Relaxed structures: CsRbCd2Sb2

In CsRbCd2Sb2, one Sb atom in 8 (site 1 of 2) was replaced by Si or Te. All runs used one cell of 24 atoms, in which the atoms and the lattice relaxed.

Si substituting for Sb (site 1 of 2) in CsRbCd2Sb2 (P4mm), 1 in 8, relaxed in r2SCAN (VASP):
{"group": "I4mm", "cell": {"a": 9.739, "c": 17.891}, "sites": [["Cd", "8d", 0, 0.2317, 0.3217], ["Cd", "8d", 0, 0.2521, 0.8276], ["Cs", "2a", 0, 0, 0.0068], ["Cs", "2a", 0, 0, 0.5068], ["Cs", "4b", 0, 0.5, 0.0033], ["Rb", "8c", 0.2472, 0.2472, 0.1601], ["Sb", "2a", 0, 0, 0.7316], ["Sb", "4b", 0, 0.5, 0.2326], ["Sb", "8c", 0.2495, 0.2495, 0.4212], ["Si", "2a", 0, 0, 0.2315]]}

Si substituting for Sb (site 1 of 2) in CsRbCd2Sb2 (P4mm), 1 in 8, relaxed in PBEsol (VASP):
{"group": "I4mm", "cell": {"a": 9.597, "c": 17.613}, "sites": [["Cd", "8d", 0, 0.2328, 0.3221], ["Cd", "8d", 0, 0.2515, 0.8278], ["Cs", "2a", 0, 0, 0.0058], ["Cs", "2a", 0, 0, 0.5056], ["Cs", "4b", 0, 0.5, 0.0022], ["Rb", "8c", 0.2466, 0.2466, 0.16], ["Sb", "2a", 0, 0, 0.7304], ["Sb", "4b", 0, 0.5, 0.2318], ["Sb", "8c", 0.2494, 0.2494, 0.4228], ["Si", "2a", 0, 0, 0.2307]]}

Te substituting for Sb (site 1 of 2) in CsRbCd2Sb2 (P4mm), 1 in 8, relaxed in r2SCAN (VASP):
{"group": "I4mm", "cell": {"a": 10.109, "c": 17.242}, "sites": [["Cd", "8d", 0, 0.2462, 0.8237], ["Cd", "8d", 0, 0.2654, 0.3318], ["Cs", "2a", 0, 0, 0.4976], ["Cs", "2a", 0, 0, 0.9988], ["Cs", "4b", 0, 0.5, 0.0016], ["Rb", "8c", 0.2491, 0.2491, 0.1635], ["Sb", "2a", 0, 0, 0.7281], ["Sb", "4b", 0, 0.5, 0.2297], ["Sb", "8c", 0.2499, 0.2499, 0.4185], ["Te", "2a", 0, 0, 0.2337]]}

Te substituting for Sb (site 1 of 2) in CsRbCd2Sb2 (P4mm), 1 in 8, relaxed in PBEsol (VASP):
{"group": "I4mm", "cell": {"a": 9.936, "c": 17.03}, "sites": [["Cd", "8d", 0, 0.2466, 0.8242], ["Cd", "8d", 0, 0.2645, 0.3315], ["Cs", "2a", 0, 0, 0.4969], ["Cs", "2a", 0, 0, 0.9983], ["Cs", "4b", 0, 0.5, 0.0008], ["Rb", "8c", 0.2493, 0.2493, 0.1628], ["Sb", "2a", 0, 0, 0.7269], ["Sb", "4b", 0, 0.5, 0.2284], ["Sb", "8c", 0.2498, 0.2498, 0.9206], ["Te", "2a", 0, 0, 0.2344]]}
